Relaxed structures: HfZr5N6

A uniaxial stress strained HfZr5N6 along [010]. Positive strain is tensile. Indices refer to the conventional cell of the ordered crystal (C2/m). On the cubic axes of the simpler crystal in which Zr and Hf aren't told apart, [010] is of the type <110>. The atoms and the rest of the lattice relaxed, so that the only stress is the imposed one.

HfZr5N6 (C2/m), +0.5% uniaxial strain along [010], relaxed in PBEsol (VASP):
{"group": "C2/m", "cell": {"a": 5.558, "b": 9.692, "c": 5.558, "beta": 109.56}, "sites": [["Hf", "2d", 0, 0.5, 0.5], ["N", "4i", 0.2457, 0.5, 0.2532], ["N", "8j", 0.246, 0.3361, 0.7464], ["Zr", "2a", 0, 0, 0], ["Zr", "4g", 0, 0.3324, 0], ["Zr", "4h", 0, 0.1671, 0.5]]}

HfZr5N6 (C2/m), +1% uniaxial strain along [010], relaxed in PBEsol (VASP):
{"group": "C2/m", "cell": {"a": 5.552, "b": 9.741, "c": 5.552, "beta": 109.65}, "sites": [["Hf", "2d", 0, 0.5, 0.5], ["N", "4i", 0.2458, 0.5, 0.2532], ["N", "8j", 0.2461, 0.3362, 0.7465], ["Zr", "2a", 0, 0, 0], ["Zr", "4g", 0, 0.3324, 0], ["Zr", "4h", 0, 0.1672, 0.5]]}

HfZr5N6 (C2/m), +1.5% uniaxial strain along [010], relaxed in PBEsol (VASP):
{"group": "C2/m", "cell": {"a": 5.546, "b": 9.789, "c": 5.547, "beta": 109.74}, "sites": [["Hf", "2d", 0, 0.5, 0.5], ["N", "4i", 0.2458, 0.5, 0.2532], ["N", "8j", 0.2461, 0.3363, 0.7465], ["Zr", "2a", 0, 0, 0], ["Zr", "4g", 0, 0.3323, 0], ["Zr", "4h", 0, 0.1673, 0.5]]}

HfZr5N6 (C2/m), +1.5% uniaxial strain along [010], other dimensions held, relaxed in PBEsol (VASP):
{"group": "C2/m", "cell": {"a": 5.565, "b": 9.789, "c": 5.563, "beta": 109.46}, "sites": [["Hf", "2d", 0, 0.5, 0.5], ["N", "4i", 0.2457, 0.5, 0.2533], ["N", "8j", 0.246, 0.3363, 0.7464], ["Zr", "2a", 0, 0, 0], ["Zr", "4g", 0, 0.3324, 0], ["Zr", "4h", 0, 0.1673, 0.5]]}
